Relaxed structures: HfZrTi2O8

In HfZrTi2O8, every Ti atom was replaced by Si, V or Ge. Each began in the structure of HfZrTi2O8, and the atoms and the lattice relaxed within its symmetry.

HfZrSi2O8 (C222), relaxed in PBEsol (Quantum ESPRESSO):
{"group": "C222", "cell": {"a": 5.243, "b": 9.823, "c": 5.243}, "sites": [["Hf", "2d", 0, 0, 0.5], ["O", "4g", 0, 0.2787, 0], ["O", "4h", 0, 0.2202, 0.5], ["O", "8l", 0.2493, 0.0728, 0.7485], ["Si", "4k", 0.25, 0.25, 0.7494], ["Zr", "2b", 0, 0.5, 0]]}

HfZrGe2O8 (C222), relaxed in PBEsol (Quantum ESPRESSO):
{"group": "C222", "cell": {"a": 5.388, "b": 10.174, "c": 5.388}, "sites": [["Ge", "4k", 0.25, 0.25, 0.7494], ["Hf", "2d", 0, 0, 0.5], ["O", "4g", 0, 0.2875, 0], ["O", "4h", 0, 0.2112, 0.5], ["O", "8l", 0.2492, 0.0644, 0.7485], ["Zr", "2b", 0, 0.5, 0]]}

HfZrSi2O8 (C222), held on the lattice of HfZrTi2O8, relaxed in PBEsol (Quantum ESPRESSO):
{"group": "C222", "cell": {"a": 5.48, "b": 10.084, "c": 5.48}, "sites": [["Hf", "2d", 0, 0, 0.5], ["O", "4g", 0, 0.2843, 0], ["O", "4h", 0, 0.2152, 0.5], ["O", "8l", 0.249, 0.0736, 0.7481], ["Si", "4k", 0.25, 0.25, 0.7483], ["Zr", "2b", 0, 0.5, 0]]}
